Relaxed structures: AgTeO3

In AgTeO3, every Te atom was replaced by S or Se. Each began in the structure of AgTeO3, and the atoms and the lattice relaxed within its symmetry.

AgTeO3 (P21/m), relaxed in PBEsol (VASP):
{"group": "P2_1/m", "cell": {"a": 5.422, "b": 7.433, "c": 6.869, "beta": 101.07}, "sites": [["Ag", "2a", 0, 0, 0], ["Ag", "2e", 0.4251, 0.75, 0.1742], ["O", "2e", 0.1079, 0.25, 0.5637], ["O", "2e", 0.3318, 0.25, 0.0495], ["O", "4f", 0.2389, 0.5147, 0.3258], ["O", "4f", 0.2582, 0.5649, 0.7299], ["Te", "2c", 0, 0, 0.5], ["Te", "2e", 0.4801, 0.25, 0.3181]]}

AgTeO3 (P21/m), relaxed in r2SCAN (VASP):
{"group": "P2_1/m", "cell": {"a": 5.473, "b": 7.402, "c": 6.937, "beta": 101.42}, "sites": [["Ag", "2a", 0, 0, 0], ["Ag", "2e", 0.4295, 0.75, 0.1766], ["O", "2e", 0.0966, 0.25, 0.5641], ["O", "2e", 0.3387, 0.25, 0.0559], ["O", "4f", 0.2281, 0.5097, 0.3256], ["O", "4f", 0.2624, 0.5638, 0.7221], ["Te", "2c", 0, 0, 0.5], ["Te", "2e", 0.482, 0.25, 0.3197]]}

AgSO3 (P21/m), unstable to distortion according to a learned potential, relaxed in PBEsol (VASP) (doubtful):
{"group": "P2_1/m", "cell": {"a": 5.737, "b": 6.6, "c": 6.518, "beta": 93.4}, "sites": [["Ag", "2a", 0, 0, 0], ["Ag", "2e", 0.4891, 0.25, 0.6944], ["O", "2e", 0.1146, 0.25, 0.4846], ["O", "2e", 0.4393, 0.25, 0.0598], ["O", "4f", 0.1715, 0.5536, 0.3427], ["O", "4f", 0.2462, 0.5623, 0.7571], ["S", "2c", 0, 0, 0.5], ["S", "2e", 0.4196, 0.75, 0.742]]}

AgSeO3 (P21/m), relaxed in PBEsol (VASP):
{"group": "P2_1/m", "cell": {"a": 5.199, "b": 7.061, "c": 6.746, "beta": 101.56}, "sites": [["Ag", "2a", 0, 0, 0], ["Ag", "2e", 0.4371, 0.75, 0.1882], ["O", "2e", 0.1198, 0.25, 0.5625], ["O", "2e", 0.3472, 0.25, 0.0661], ["O", "4f", 0.2282, 0.5195, 0.3375], ["O", "4f", 0.2605, 0.5644, 0.7284], ["Se", "2c", 0, 0, 0.5], ["Se", "2e", 0.4995, 0.75, 0.6873]]}

AgSeO3 (P21/m), relaxed in r2SCAN (VASP):
{"group": "P2_1/m", "cell": {"a": 5.293, "b": 7.044, "c": 6.804, "beta": 101.97}, "sites": [["Ag", "2a", 0, 0, 0], ["Ag", "2e", 0.4417, 0.75, 0.1923], ["O", "2e", 0.12, 0.25, 0.5543], ["O", "2e", 0.3544, 0.25, 0.0695], ["O", "4f", 0.2152, 0.5235, 0.3398], ["O", "4f", 0.2611, 0.5646, 0.7263], ["Se", "2c", 0, 0, 0.5], ["Se", "2e", 0.4877, 0.75, 0.6904]]}

AgSeO3 (P21/m), held on the lattice of AgTeO3, relaxed in PBEsol (VASP):
{"group": "P2_1/m", "cell": {"a": 5.422, "b": 7.433, "c": 6.869, "beta": 101.08}, "sites": [["Ag", "2a", 0, 0, 0], ["Ag", "2e", 0.4563, 0.75, 0.2325], ["O", "2e", 0.1256, 0.25, 0.5421], ["O", "2e", 0.3775, 0.25, 0.0544], ["O", "4f", 0.2027, 0.5258, 0.3271], ["O", "4f", 0.2632, 0.5658, 0.724], ["Se", "2c", 0, 0, 0.5], ["Se", "2e", 0.4824, 0.75, 0.7049]]}

AgSeO3 (P21/m), held on the lattice of AgTeO3, relaxed in r2SCAN (VASP):
{"group": "P2_1/m", "cell": {"a": 5.473, "b": 7.402, "c": 6.937, "beta": 101.41}, "sites": [["Ag", "2a", 0, 0, 0], ["Ag", "2e", 0.4604, 0.75, 0.2273], ["O", "2e", 0.1249, 0.25, 0.5374], ["O", "2e", 0.3797, 0.25, 0.0624], ["O", "4f", 0.1999, 0.5301, 0.3373], ["O", "4f", 0.2571, 0.5669, 0.7258], ["Se", "2c", 0, 0, 0.5], ["Se", "2e", 0.4689, 0.75, 0.704]]}
